Relaxed structures: HfZrCoP

A uniaxial stress strained HfZrCoP along [100]. Positive strain is tensile. Indices refer to the conventional cell of the ordered crystal (P21/m). The atoms and the rest of the lattice relaxed, so that the only stress is the imposed one.

HfZrCoP (P21/m), -0.75% uniaxial strain along [100], relaxed in PBE (VASP):
{"group": "P2_1/m", "cell": {"a": 5.19, "b": 3.629, "c": 7.388, "beta": 109.69}, "sites": [["Co", "2e", 0.3571, 0.25, 0.7122], ["Hf", "2e", 0.2947, 0.25, 0.0805], ["P", "2e", 0.1402, 0.75, 0.7913], ["Zr", "2e", 0.2249, 0.75, 0.4345]]}

HfZrCoP (P21/m), -1.5% uniaxial strain along [100], relaxed in PBE (VASP):
{"group": "P2_1/m", "cell": {"a": 5.151, "b": 3.639, "c": 7.392, "beta": 109.52}, "sites": [["Co", "2e", 0.3579, 0.25, 0.7122], ["Hf", "2e", 0.2941, 0.25, 0.08], ["P", "2e", 0.1407, 0.75, 0.7913], ["Zr", "2e", 0.2249, 0.75, 0.4341]]}

HfZrCoP (P21/m), -2.25% uniaxial strain along [100], relaxed in PBE (VASP):
{"group": "P2_1/m", "cell": {"a": 5.112, "b": 3.65, "c": 7.397, "beta": 109.36}, "sites": [["Co", "2e", 0.3588, 0.25, 0.7123], ["Hf", "2e", 0.2935, 0.25, 0.0794], ["P", "2e", 0.1412, 0.75, 0.7912], ["Zr", "2e", 0.2248, 0.75, 0.4337]]}

HfZrCoP (P21/m), -2.25% uniaxial strain along [100], other dimensions held, relaxed in PBE (VASP):
{"group": "P2_1/m", "cell": {"a": 5.112, "b": 3.618, "c": 7.365, "beta": 109.44}, "sites": [["Co", "2e", 0.3585, 0.25, 0.7118], ["Hf", "2e", 0.2929, 0.25, 0.0794], ["P", "2e", 0.141, 0.75, 0.7913], ["Zr", "2e", 0.2247, 0.75, 0.4335]]}
